Relaxed structures from a DFT study of Pd on Si's site in Si3N4 (P31c)

They can include metastable forms and reference structures, such as a clean host or a free molecule. Learned potentials proposed many of the starting structures, and made any amorphous part.

A periodic cell (N96PdSi71, charge -3, atomic moments summing to 0.8 μB), relaxed in r2SCAN:
168
Lattice="0 13.4278 0 11.6288 6.7139 0 -3.8763 6.7139 -11.2395" pbc="T T T"
Si -2.375 10.533 -11.234
Si 7.492 19.563 -11.229
Si 2.516 23.592 -11.238
Si 5.455 24.022 -11.205
N 5.294 13.367 -11.089
N -2.614 8.818 -10.993
N 1.229 11.313 -11.018
N -2.474 13.464 -11.005
N 1.212 15.559 -11.025
N -2.586 17.953 -11.047
N 5.028 18.293 -11.043
N 1.435 20.117 -11.029
N 5.071 22.312 -11.017
Pd 6.233 16.677 -10.769
N 2.708 9.356 -9.703
N -1.678 11.12 -9.712
N 2.834 13.123 -9.713
N -1.146 16.035 -9.718
N 2.177 17.828 -9.694
N -0.97 19.771 -9.705
N 6.717 19.882 -9.683
N 6.07 24.625 -9.705
Si 1.309 12.308 -9.602
Si -1.65 12.854 -9.613
Si 6.164 13.121 -9.591
N 7.898 13.289 -9.638
N -0.008 13.427 -9.59
Si 8.112 14.994 -9.592
Si 0.323 15.122 -9.595
Si -2.482 18.915 -9.614
Si 5.192 19.036 -9.584
Si 2.263 19.57 -9.595
Si 4.188 21.871 -9.589
N 3.861 20.196 -9.531
N 6.455 15.139 -9.369
N 0.003 8.942 -8.747
N 3.852 15.645 -8.704
N 7.741 22.402 -8.741
Si -1.352 9.987 -8.453
Si 5.478 16.297 -8.508
Si 6.388 23.476 -8.464
Si -0.218 7.251 -8.435
Si 1.565 9.607 -8.433
Si 3.643 13.951 -8.406
Si -2.303 16.29 -8.439
Si 2.532 16.696 -8.416
Si 7.523 20.716 -8.434
N -2.613 8.832 -8.22
N 1.197 11.292 -8.212
N -2.461 13.463 -8.217
N 1.229 15.547 -8.2
N -2.616 17.97 -8.195
N 5.051 18.02 -8.186
N 1.422 20.162 -8.205
N 5.118 22.296 -8.205
N 5.209 13.301 -8.118
N -1.04 7.022 -6.904
N 2.178 9.034 -6.897
N -1.17 10.802 -6.907
N 6.601 10.811 -6.897
N 2.807 13.718 -6.882
N -1.685 15.729 -6.91
N 5.991 15.766 -6.852
N 2.697 17.529 -6.881
N 6.721 20.467 -6.893
Si 2.244 7.297 -6.786
Si 0.3 11.724 -6.79
Si 8.062 11.741 -6.819
N -0.015 13.422 -6.781
N 7.726 13.441 -6.819
Si -1.643 14 -6.79
Si 6.08 14.03 -6.802
Si 1.296 14.553 -6.777
Si 9.049 14.555 -6.805
Si 4.177 18.442 -6.778
N 3.872 20.156 -6.755
Si 5.189 21.283 -6.796
N -0.004 17.916 -5.957
N 3.871 11.191 -5.925
N 7.729 17.9 -5.921
Si -1.36 16.883 -5.654
Si -0.234 6.169 -5.624
Si 2.521 10.161 -5.623
Si 5.453 10.547 -5.628
Si 3.647 12.88 -5.619
Si 6.362 16.867 -5.61
Si 1.554 17.247 -5.614
Si 9.307 17.241 -5.635
Si 7.509 19.59 -5.623
N 1.411 6.7 -5.401
N 5.078 8.86 -5.403
N 1.235 11.314 -5.404
N 8.999 11.339 -5.437
N 5.282 13.42 -5.387
N 1.19 15.562 -5.393
N 8.943 15.558 -5.412
N 5.096 18.037 -5.38
N 9.16 20.102 -5.416
N -1.177 2.642 -4.149
N -1.038 6.412 -4.092
N 2.711 9.331 -4.1
N 6.056 11.116 -4.09
N 2.831 13.119 -4.086
N 6.584 16.062 -4.067
N 2.163 17.827 -4.08
N 9.963 17.797 -4.12
N 6.693 19.844 -4.099
Si 2.227 6.135 -3.973
N 3.855 6.72 -3.965
Si 4.186 8.419 -3.98
Si 1.297 12.308 -3.975
Si 9.055 12.301 -3.992
Si 6.11 12.853 -3.979
N -0.029 13.424 -3.979
N 7.74 13.433 -4.003
Si 0.268 15.139 -3.964
Si 8.053 15.133 -3.98
Si 5.173 19.029 -3.97
Si 9.975 19.528 -3.993
N 7.746 8.93 -3.166
N -0.001 8.943 -3.135
N 3.862 15.671 -3.129
Si 7.532 7.247 -2.818
Si -0.24 7.259 -2.796
Si 1.568 9.592 -2.823
Si 9.341 9.586 -2.809
Si 6.421 9.976 -2.82
Si 3.633 13.983 -2.809
Si 5.429 16.328 -2.804
Si 2.503 16.696 -2.796
Si 10.278 16.696 -2.813
N 1.407 6.733 -2.591
N 5.115 8.829 -2.596
N 1.206 11.275 -2.603
N 8.922 11.284 -2.635
N 5.279 13.455 -2.596
N 1.249 15.515 -2.601
N 8.992 15.553 -2.604
N 5.065 18.013 -2.587
N 9.11 20.008 -2.615
N 10.031 8.88 -1.496
N 2.707 4.075 -1.267
N 6.708 7.011 -1.287
N 2.214 9.011 -1.31
N 6.599 10.807 -1.297
N 2.842 13.721 -1.276
N 10.592 13.775 -1.269
N 6.024 15.757 -1.268
N 10.474 17.503 -1.278
Si 4.162 5.001 -1.159
N 3.864 6.707 -1.161
Si 2.229 7.28 -1.16
Si 9.993 7.26 -1.25
Si 5.187 7.829 -1.175
Si 0.324 11.695 -1.156
Si 8.073 11.763 -1.194
N 0.009 13.374 -1.174
N 7.724 13.483 -1.235
Si 6.111 14.025 -1.18
Si 1.285 14.54 -1.156
Si 9.057 14.574 -1.16
N 0.033 4.533 -0.346
N 3.906 11.173 -0.336
N 7.734 17.902 -0.321
Si 7.538 6.163 -0.007
Si 2.57 10.117 -0.03
Si 5.482 10.534 -0.005
Si 3.676 12.861 -0.017

A periodic cell (N96PdSi71, charge -1, atomic moments summing to 0.8 μB), relaxed in r2SCAN:
168
Lattice="0 13.4278 0 11.6288 6.7139 0 -3.8763 6.7139 -11.2395" pbc="T T T"
Pd 6.745 16.804 -11.164
Si 2.527 23.573 -11.232
Si 5.446 23.97 -11.235
N -2.88 8.956 -11.058
N 1.255 11.315 -11.016
N 5.301 13.365 -11.03
N -2.431 13.525 -10.993
N 1.21 15.571 -11.022
N -2.614 18.009 -11.028
N 5.169 18.097 -11.034
N 1.43 20.122 -11.017
N 5.068 22.283 -11.02
N 2.719 9.33 -9.7
N -1.703 11.136 -9.73
N 2.848 13.12 -9.703
N -1.151 16.058 -9.714
N 2.183 17.826 -9.699
N -1.026 19.84 -9.708
N 6.761 19.833 -9.712
N 6.063 24.536 -9.703
Si 1.32 12.308 -9.595
Si -1.63 12.879 -9.603
Si 6.119 12.855 -9.59
N 0.008 13.432 -9.59
N 7.775 13.376 -9.601
Si 0.315 15.135 -9.597
Si -2.544 18.994 -9.604
Si 5.227 18.998 -9.61
Si 2.261 19.561 -9.596
N 3.891 20.133 -9.581
Si 4.191 21.833 -9.595
Si 8.01 15.08 -9.526
N 6.473 15.716 -9.459
N 0 8.958 -8.761
N 3.825 15.65 -8.685
N 7.753 22.38 -8.743
Si -1.354 9.996 -8.455
Si -0.219 7.27 -8.432
Si 1.571 9.606 -8.433
Si 3.647 13.958 -8.408
Si -2.302 16.313 -8.44
Si 5.392 16.281 -8.351
Si 2.5 16.702 -8.413
Si 7.54 20.692 -8.433
Si 6.4 23.413 -8.43
N -2.602 8.813 -8.22
N 1.203 11.292 -8.211
N 5.271 13.39 -8.177
N -2.448 13.454 -8.207
N 1.215 15.551 -8.197
N -2.657 17.997 -8.211
N 5.09 17.995 -8.202
N 1.425 20.17 -8.215
N 5.123 22.255 -8.211
N -1.023 7.024 -6.898
N 2.176 9.029 -6.898
N -1.169 10.808 -6.915
N 6.595 10.805 -6.896
N 2.825 13.715 -6.882
N -1.689 15.743 -6.911
N 2.706 17.539 -6.892
N 6.723 20.443 -6.906
Si 2.245 7.294 -6.787
Si 0.305 11.726 -6.788
Si 8.064 11.731 -6.798
N -0.007 13.427 -6.778
N 7.743 13.434 -6.796
Si -1.634 14.011 -6.785
Si 6.1 13.997 -6.77
Si 9.07 14.546 -6.787
Si 1.307 14.552 -6.779
N 5.978 15.724 -6.798
Si 4.189 18.444 -6.791
N 3.875 20.146 -6.78
Si 5.195 21.264 -6.789
N 3.871 11.187 -5.926
N 0.004 17.914 -5.943
N 7.738 17.891 -5.93
Si -0.221 6.168 -5.618
Si 2.521 10.155 -5.622
Si 5.449 10.539 -5.617
Si 3.645 12.871 -5.606
Si -1.351 16.882 -5.649
Si 6.379 16.865 -5.587
Si 9.316 17.243 -5.634
Si 1.569 17.256 -5.616
Si 7.519 19.582 -5.627
N 1.423 6.696 -5.399
N 5.086 8.85 -5.405
N 1.241 11.316 -5.403
N 9.004 11.331 -5.421
N 5.289 13.384 -5.382
N 1.211 15.567 -5.396
N 8.953 15.558 -5.408
N 5.105 18.031 -5.394
N 9.164 20.109 -5.413
N -1.17 2.623 -4.144
N -1.026 6.413 -4.085
N 2.721 9.334 -4.096
N 6.061 11.11 -4.083
N 2.836 13.121 -4.073
N 6.595 16.052 -4.062
N 2.182 17.832 -4.082
N 9.957 17.808 -4.116
N 6.707 19.837 -4.104
Si 2.245 6.141 -3.972
N 3.873 6.718 -3.971
Si 4.195 8.418 -3.978
Si 1.301 12.31 -3.975
Si 9.067 12.304 -3.982
Si 6.115 12.841 -3.96
N -0.019 13.43 -3.974
N 7.746 13.427 -3.978
Si 0.288 15.137 -3.982
Si 8.06 15.128 -3.98
Si 5.187 19.024 -3.981
Si 9.984 19.537 -3.994
N 7.734 8.927 -3.188
N 0.007 8.963 -3.147
N 3.881 15.663 -3.14
Si 9.313 9.577 -2.853
Si 7.527 7.246 -2.823
Si -0.217 7.281 -2.815
Si 1.577 9.607 -2.824
Si 6.416 9.976 -2.815
Si 3.638 13.987 -2.796
Si 5.449 16.319 -2.798
Si 2.533 16.695 -2.819
Si 10.277 16.698 -2.822
N 1.437 6.771 -2.597
N 5.119 8.831 -2.589
N 1.208 11.29 -2.596
N 8.949 11.269 -2.627
N 5.28 13.443 -2.577
N 1.241 15.547 -2.606
N 8.987 15.556 -2.602
N 5.108 18.011 -2.595
N 9.123 20.038 -2.609
N 9.91 8.869 -1.464
N 2.796 4.042 -1.278
N 6.726 7.019 -1.279
N 2.214 9.045 -1.298
N 6.62 10.79 -1.278
N 10.605 13.832 -1.282
N 6.054 15.734 -1.268
N 10.472 17.504 -1.28
Si 4.222 5.012 -1.172
N 3.889 6.711 -1.165
Si 9.969 7.229 -1.212
Si 2.267 7.316 -1.17
Si 5.201 7.84 -1.167
Si 0.319 11.704 -1.165
Si 8.12 11.702 -1.165
N -0.008 13.392 -1.164
N 7.758 13.42 -1.182
N 2.824 13.788 -1.243
Si 6.132 13.995 -1.166
Si 1.25 14.566 -1.179
Si 9.051 14.568 -1.175
N 0.212 4.74 -0.668
N 3.891 11.206 -0.324
N 7.745 17.895 -0.311
Si 1.586 3.917 -0.059
Si 7.532 6.157 0.001
Si 2.549 10.157 -0.014
Si 5.467 10.544 -0.006
Si 3.659 12.892 0.001
Si 11.429 12.967 -0.035

A periodic cell (N96PdSi71, charge +1, atomic moments summing to 0.8 μB), relaxed in r2SCAN:
168
Lattice="0 13.4278 0 11.6288 6.7139 0 -3.8763 6.7139 -11.2395" pbc="T T T"
Si 7.533 19.767 -11.219
N -2.864 8.942 -11.078
N 5.183 18.095 -11.054
N 1.256 11.31 -11.021
N 5.298 13.366 -11.023
N -2.431 13.501 -10.994
N 1.21 15.567 -11.023
N -2.617 18.012 -11.026
N 1.426 20.121 -11.019
N 5.078 22.273 -11.026
N 2.721 9.324 -9.705
N -1.677 11.13 -9.703
N 2.848 13.114 -9.707
N -1.152 16.05 -9.714
N 2.189 17.825 -9.71
N -1.036 19.854 -9.715
N 6.745 19.861 -9.687
N 6.064 24.526 -9.707
Si 1.319 12.303 -9.596
Si 6.116 12.827 -9.591
Si -1.618 12.882 -9.583
N 0.01 13.432 -9.591
N 7.761 13.392 -9.604
Si 0.319 15.134 -9.597
Si -2.545 18.996 -9.603
Si 5.221 19.016 -9.599
Si 2.255 19.558 -9.598
N 3.89 20.129 -9.596
Si 4.195 21.835 -9.597
Si 8.059 15.072 -9.543
N 6.543 15.883 -9.546
N 0.005 8.952 -8.756
N 3.84 15.656 -8.723
N 7.76 22.38 -8.738
Si -0.214 7.263 -8.431
Si 1.58 9.602 -8.432
Si -1.331 9.991 -8.423
Si 3.646 13.962 -8.424
Si -2.295 16.318 -8.436
Si 5.378 16.309 -8.366
Si 2.5 16.707 -8.424
Si 7.542 20.705 -8.4
Si 6.404 23.409 -8.427
N -2.605 8.819 -8.223
N 1.2 11.287 -8.215
N -2.449 13.446 -8.2
N 5.294 13.438 -8.208
N 1.229 15.549 -8.203
N -2.654 18.003 -8.213
N 5.091 18.005 -8.21
N 1.426 20.162 -8.215
N 5.128 22.248 -8.213
N -1.02 7.019 -6.899
N 2.183 9.027 -6.898
N -1.16 10.807 -6.9
N 6.592 10.809 -6.9
N 2.84 13.725 -6.894
N -1.682 15.74 -6.908
N 6.026 15.731 -6.86
N 2.711 17.53 -6.898
N 6.723 20.446 -6.891
Si 2.246 7.295 -6.787
Si 0.316 11.725 -6.785
Si 8.065 11.725 -6.798
N 0.001 13.425 -6.779
N 7.75 13.43 -6.798
Si -1.625 14.009 -6.782
Si 6.114 13.995 -6.779
Si 1.315 14.549 -6.787
Si 9.078 14.538 -6.783
Si 4.185 18.447 -6.788
N 3.874 20.144 -6.784
Si 5.191 21.264 -6.784
N 3.874 11.189 -5.935
N 0.003 17.907 -5.937
N 7.746 17.896 -5.936
Si -0.217 6.164 -5.618
Si 2.525 10.155 -5.624
Si 5.446 10.537 -5.623
Si 3.649 12.873 -5.615
Si -1.351 16.876 -5.645
Si 6.391 16.869 -5.607
Si 9.319 17.245 -5.628
Si 1.57 17.252 -5.621
Si 7.527 19.585 -5.622
N 1.424 6.694 -5.4
N 5.083 8.85 -5.403
N 1.245 11.315 -5.401
N 9.001 11.32 -5.416
N 5.293 13.397 -5.396
N 1.209 15.563 -5.403
N 8.955 15.559 -5.412
N 5.111 18.025 -5.404
N 9.172 20.113 -5.41
N -1.178 2.609 -4.124
N -1.028 6.412 -4.087
N 2.718 9.33 -4.097
N 6.056 11.112 -4.089
N 2.843 13.123 -4.08
N 6.592 16.043 -4.087
N 2.187 17.828 -4.086
N 9.948 17.815 -4.104
N 6.712 19.822 -4.099
Si 2.246 6.135 -3.977
N 3.874 6.711 -3.974
Si 4.188 8.413 -3.981
Si 1.314 12.305 -3.978
Si 9.07 12.304 -3.99
Si 6.117 12.842 -3.973
N -0.009 13.427 -3.971
N 7.75 13.423 -3.98
Si 0.295 15.13 -3.997
Si 8.06 15.125 -3.986
Si 5.186 19.014 -3.984
Si 9.997 19.543 -4.002
N 7.712 8.927 -3.192
N 0.006 8.96 -3.141
N 3.88 15.662 -3.135
Si 9.269 9.584 -2.888
Si 7.509 7.246 -2.825
Si -0.214 7.279 -2.824
Si 1.579 9.607 -2.825
Si 6.389 9.98 -2.821
Si 3.652 13.982 -2.809
Si 5.454 16.311 -2.811
Si 2.533 16.689 -2.832
Si 10.278 16.698 -2.82
N 1.423 6.732 -2.584
N 5.11 8.827 -2.59
N 1.214 11.29 -2.595
N 8.966 11.269 -2.62
N 5.287 13.44 -2.587
N 1.224 15.556 -2.604
N 8.99 15.55 -2.606
N 5.099 18.001 -2.599
N 9.14 20.091 -2.615
N 9.82 8.868 -1.405
N 2.771 4.063 -1.287
N 6.724 7.016 -1.28
N 2.204 9.038 -1.295
N 6.615 10.79 -1.283
N 2.835 13.778 -1.256
N 10.601 13.8 -1.286
N 6.062 15.733 -1.279
N 10.471 17.514 -1.282
Si 4.229 5.018 -1.177
N 3.885 6.71 -1.165
Si 9.976 7.177 -1.196
Si 2.268 7.313 -1.182
Si 5.198 7.84 -1.167
Si 0.326 11.698 -1.167
Si 8.093 11.712 -1.188
N -0.001 13.399 -1.167
N 7.752 13.418 -1.185
Si 6.121 13.997 -1.17
Si 1.279 14.547 -1.204
Si 9.045 14.565 -1.183
N 0.181 4.704 -0.4
N 3.887 11.201 -0.321
N 7.75 17.892 -0.315
Pd 10.571 10.057 -0.062
Si 1.665 3.874 -0.008
Si 7.522 6.149 -0.001
Si 2.545 10.153 -0.009
Si 5.461 10.539 -0.009
Si 3.658 12.885 0.001
Si 6.405 16.853 0.001
Si 9.324 17.246 -0.001

A periodic cell (N48PdSi35, charge -2, atomic moments summing to 1.7 μB), relaxed in r2SCAN:
84
Lattice="3.8763 -6.7139 5.6197 -7.7525 0 5.6197 -3.8763 -6.7139 -5.6197" pbc="T T T"
N -3.828 -6.76 -3.998
N -2.678 -8.864 -2.617
N -6.351 -6.738 -2.555
N -2.566 -4.597 -2.601
N -5.02 -9.332 -1.295
N -8.786 -6.393 -1.255
N -1.008 -6.338 -1.271
N -1.141 -2.628 -1.28
Si -3.544 -8.391 -1.175
N -3.886 -6.662 -1.224
Si -5.508 -6.107 -1.162
Si -2.551 -5.568 -1.169
N -5.677 -4.385 -1.154
Pd -1.182 -10.073 0.012
Si -6.145 -9.589 -0.003
Si -7.95 -7.252 0.004
Si -0.175 -7.204 -0.018
Si -5.236 -3.255 0.038
Si -2.297 -2.874 0.004
N -2.743 -8.685 0.225
N -6.308 -6.737 0.233
N -2.67 -4.561 0.225
N -8.748 -7.027 1.543
N -1.011 -7.006 1.521
N -1.68 -2.302 1.532
N -5.568 -9.017 1.55
Si -10.281 -7.861 1.636
Si -2.545 -7.827 1.617
N -5.001 -4.051 1.563
Si 0.305 -11.758 1.688
Si -5.481 -7.279 1.66
N -3.869 -6.675 1.694
Si -3.549 -4.995 1.66
Si -1.608 -0.552 1.657
N -1.19 -11.117 1.851
N -0.012 -4.491 2.415
N -3.885 -11.193 2.519
N -7.716 -4.464 2.477
Si -4.09 -12.871 2.83
Si -5.214 -10.153 2.82
Si -0.203 -6.179 2.799
Si -7.954 -6.15 2.821
Si -6.157 -3.807 2.808
Si 1.562 -3.839 2.767
Si -9.073 -3.432 2.787
Si -1.326 -3.44 2.796
Si -2.313 -10.547 2.876
N -6.507 -11.302 3.038
N -2.629 -8.831 3.035
N 1.376 -6.853 3.033
N -6.305 -6.663 3.041
N -2.617 -4.583 3.042
N -6.533 -2.125 3.027
N 2.133 -4.584 4.128
N -4.947 -9.37 4.348
N -5.524 -4.376 4.321
Si -3.524 -8.404 4.446
N -1.007 -6.389 4.351
Si 2.228 -6.2 4.409
Si -6.463 -12.293 4.466
N -3.852 -6.7 4.474
Si -5.479 -6.107 4.468
Si -2.537 -5.575 4.462
Si -7.422 -1.705 4.456
N -7.503 -8.713 5.062
N -0.003 -8.949 5.316
N -3.841 -2.218 5.284
Si -6.161 -9.566 5.581
Si -0.208 -7.257 5.632
Si -5.185 -3.254 5.591
N -6.574 -11.264 5.843
N 1.436 -6.761 5.841
N -2.65 -4.562 5.849
N -6.468 -2.118 5.817
N -2.613 -8.784 5.857
N -6.297 -6.576 5.895
N -5.507 -9.025 7.117
N -5.016 -4.049 7.109
N -1.022 -7.004 7.165
Si -2.559 -7.803 7.276
Si -5.506 -7.288 7.252
N -3.876 -6.686 7.29
Si -3.571 -4.981 7.275
N -3.87 -6.741 10.076

A periodic cell (N48PdSi35, charge -4), relaxed in r2SCAN:
84
Lattice="3.8763 -6.7139 5.6197 -7.7525 0 5.6197 -3.8763 -6.7139 -5.6197" pbc="T T T"
N -3.867 -6.711 -3.996
N -2.758 -8.827 -2.661
N -6.341 -6.714 -2.569
N -2.601 -4.617 -2.584
N -5.048 -9.34 -1.265
N -8.754 -6.388 -1.26
N -1.026 -6.38 -1.26
N -1.148 -2.656 -1.27
N -3.894 -6.682 -1.193
Si -5.508 -6.112 -1.161
Si -2.563 -5.59 -1.162
N -5.641 -4.384 -1.199
Si -3.55 -8.427 -1.147
Pd -1.689 -10.64 -0.424
Si -6.182 -9.635 0.023
Si -0.222 -7.326 0
Si -7.941 -7.241 -0.004
Si -5.254 -3.257 0.025
Si -2.305 -2.88 0.015
N -2.741 -8.739 0.239
N -6.313 -6.704 0.249
N -2.673 -4.574 0.237
N -8.755 -7.046 1.537
N -1.048 -7.005 1.535
N -5.029 -4.072 1.544
Si 0.282 -11.698 1.641
N -5.604 -9.017 1.565
Si -2.563 -7.851 1.611
Si -10.318 -7.829 1.6
N -1.678 -2.334 1.555
N -1.123 -10.864 1.721
Si -5.5 -7.284 1.67
N -3.889 -6.685 1.698
Si -3.558 -5.006 1.672
Si -1.617 -0.577 1.658
N -3.835 -11.172 2.499
N -7.754 -4.486 2.476
N 0.001 -4.515 2.534
Si 1.582 -3.791 2.726
Si -4.098 -12.843 2.817
Si -2.265 -10.508 2.825
Si -5.188 -10.16 2.821
Si -7.98 -6.175 2.832
Si -0.234 -6.217 2.845
Si -6.199 -3.819 2.779
Si -9.113 -3.45 2.792
Si -1.332 -3.46 2.844
N -6.39 -11.351 3.041
N -2.662 -8.818 3.049
N -6.562 -2.134 3
N 1.303 -6.927 3.118
N -6.328 -6.674 3.056
N -2.64 -4.594 3.065
N -5.557 -4.369 4.286
N -4.983 -9.361 4.356
N -1.062 -6.407 4.39
Si 2.269 -6.114 4.436
Si -7.447 -1.7 4.431
Si -6.432 -12.299 4.493
Si -3.565 -8.399 4.456
N -3.897 -6.699 4.495
Si -5.523 -6.106 4.503
Si -2.585 -5.56 4.538
N -7.639 -8.867 5.168
N -3.823 -2.178 5.2
N -0.017 -8.966 5.328
Si -5.186 -3.182 5.486
Si -6.229 -9.593 5.594
Si -0.219 -7.271 5.638
N 1.435 -6.842 5.838
N -6.473 -2.065 5.766
N -6.462 -11.305 5.886
N -2.633 -8.783 5.857
N -6.352 -6.619 5.911
N -2.73 -4.566 5.91
N -5.069 -3.889 6.975
N -5.539 -9.04 7.138
N -1.034 -7.009 7.172
Si -2.602 -7.769 7.27
Si -5.567 -7.309 7.306
N -3.942 -6.689 7.319
Si -3.818 -4.926 7.56
N -5.035 -4.827 9.022
N -3.838 -6.757 10.11

A periodic cell (N48PdSi35, charge -4), relaxed in r2SCAN:
84
Lattice="3.8763 -6.7139 5.6197 -7.7525 0 5.6197 -3.8763 -6.7139 -5.6197" pbc="T T T"
N -3.869 -6.713 -3.973
N -2.749 -8.844 -2.643
N -6.347 -6.705 -2.55
N -2.606 -4.614 -2.557
N -5.04 -9.34 -1.242
N -3.901 -6.676 -1.179
N -8.76 -6.38 -1.242
N -1.031 -6.382 -1.239
N -5.654 -4.376 -1.181
N -1.152 -2.647 -1.247
Si -3.545 -8.42 -1.128
Si -5.514 -6.105 -1.144
Si -2.566 -5.587 -1.137
Pd -1.596 -10.675 -0.356
Si -6.181 -9.625 0.043
Si -0.235 -7.329 0.029
Si -7.945 -7.231 0.014
Si -5.264 -3.248 0.041
Si -2.313 -2.87 0.034
N -2.72 -8.708 0.248
N -6.318 -6.694 0.268
N -2.677 -4.568 0.26
N -5.608 -9.006 1.584
Si -10.318 -7.828 1.621
Si -2.571 -7.841 1.633
N -8.757 -7.045 1.557
N -1.054 -7 1.565
N -5.039 -4.064 1.557
N -1.688 -2.329 1.579
Si 0.281 -11.698 1.664
Si -5.508 -7.274 1.69
N -3.899 -6.674 1.719
Si -3.567 -4.997 1.694
Si -1.624 -0.574 1.677
N -1.122 -10.854 1.758
N -3.847 -11.164 2.517
N -7.764 -4.482 2.494
N -0.014 -4.508 2.545
Si 1.564 -3.795 2.662
Si -4.105 -12.838 2.836
Si -2.279 -10.499 2.846
Si -5.199 -10.148 2.843
Si -6.211 -3.81 2.788
Si -9.12 -3.444 2.818
Si -7.988 -6.17 2.854
Si -0.237 -6.213 2.868
Si -1.344 -3.454 2.865
N -6.571 -2.125 3.016
N -6.406 -11.33 3.07
N -2.679 -8.81 3.069
N 1.305 -6.902 3.146
N -6.336 -6.67 3.078
N -2.653 -4.581 3.09
N -5.565 -4.361 4.287
N -4.99 -9.349 4.378
N -1.068 -6.394 4.41
Si -7.458 -1.68 4.445
Si -6.435 -12.284 4.518
Si -3.574 -8.386 4.477
N -3.905 -6.686 4.517
Si -5.532 -6.097 4.523
Si 2.268 -6.069 4.476
Si -2.593 -5.55 4.562
N -7.645 -8.876 5.215
N -3.821 -2.166 5.209
N -0.026 -8.962 5.343
Si -5.189 -3.166 5.47
Si -6.221 -9.587 5.628
Si -0.226 -7.266 5.656
N -6.476 -2.051 5.776
N -6.437 -11.301 5.925
N -2.641 -8.774 5.875
N 1.428 -6.855 5.859
N -6.361 -6.619 5.929
N -2.727 -4.555 5.936
N -5.081 -3.9 6.943
N -5.541 -9.027 7.17
N -1.041 -7.003 7.192
Si -2.611 -7.759 7.287
Si -5.571 -7.295 7.333
N -3.947 -6.675 7.337
Si -3.828 -4.912 7.578
N -5.066 -4.777 9.021
N -3.843 -6.736 10.118

A periodic cell (N48PdSi35, charge -3, atomic moments summing to 0.8 μB), relaxed in r2SCAN:
84
Lattice="3.8763 -6.7139 5.6197 -7.7525 0 5.6197 -3.8763 -6.7139 -5.6197" pbc="T T T"
N -3.887 -6.697 -4.006
N -2.746 -8.839 -2.642
N -6.347 -6.67 -2.591
N -2.49 -4.688 -2.615
N -5.052 -9.318 -1.294
N -8.786 -6.399 -1.287
N -1.159 -2.627 -1.277
Si -3.569 -8.373 -1.159
N -3.921 -6.641 -1.218
N -1.031 -6.418 -1.248
Si -5.538 -6.084 -1.157
Si -2.553 -5.594 -1.168
N -5.773 -4.374 -1.093
Si -6.177 -9.579 -0.003
Si -0.274 -7.375 0.013
Si -7.978 -7.24 -0.004
Si -2.328 -2.872 -0.011
Si -5.277 -3.226 0.051
Pd -1.485 -10.546 0.165
N -2.755 -8.631 0.221
N -6.338 -6.736 0.228
N -2.692 -4.557 0.216
N -5.609 -9.005 1.55
N -8.778 -7.031 1.535
N -1.071 -7.006 1.541
N -1.718 -2.288 1.524
Si 0.291 -11.678 1.637
Si -10.335 -7.812 1.627
Si -2.608 -7.809 1.626
N -5.019 -4.016 1.572
Si -1.638 -0.539 1.631
Si -5.525 -7.267 1.662
N -3.925 -6.641 1.706
Si -3.578 -4.975 1.655
N -0.923 -10.668 2.124
N -0.048 -4.484 2.424
N -3.867 -11.148 2.517
N -7.715 -4.47 2.492
Si 1.529 -3.801 2.696
Si -4.102 -12.831 2.813
Si -5.227 -10.125 2.826
Si -0.234 -6.182 2.791
Si -8.012 -6.149 2.835
Si -6.179 -3.796 2.813
Si -9.08 -3.454 2.793
Si -1.356 -3.423 2.8
Si -2.309 -10.453 2.934
N -6.493 -11.303 3.025
N 1.337 -6.857 3.04
N -6.357 -6.678 3.045
N -2.656 -4.559 3.042
N -6.549 -2.11 3.025
N -2.734 -8.774 3.063
N 2.29 -4.573 3.91
N -1.049 -6.368 4.346
N -5.577 -4.375 4.328
N -5.03 -9.319 4.356
Si 2.253 -6.14 4.387
Si -7.449 -1.689 4.447
Si -6.449 -12.279 4.475
Si -3.601 -8.367 4.475
N -3.911 -6.666 4.496
Si -5.554 -6.116 4.479
Si -2.583 -5.556 4.463
N -7.699 -8.968 5.276
N -0.034 -8.935 5.312
N -3.867 -2.203 5.253
Si -6.205 -9.612 5.627
Si -0.238 -7.237 5.61
Si -5.217 -3.225 5.56
N 1.407 -6.736 5.811
N -6.5 -2.087 5.81
N -6.388 -11.319 5.891
N -2.648 -8.748 5.864
N -6.369 -6.704 5.862
N -2.678 -4.549 5.851
N -5.049 -4.028 7.049
N -5.501 -9.037 7.143
N -1.039 -6.974 7.153
Si -2.586 -7.771 7.282
Si -5.55 -7.31 7.261
N -3.919 -6.669 7.292
Si -3.614 -4.959 7.29
N -3.862 -6.728 10.069
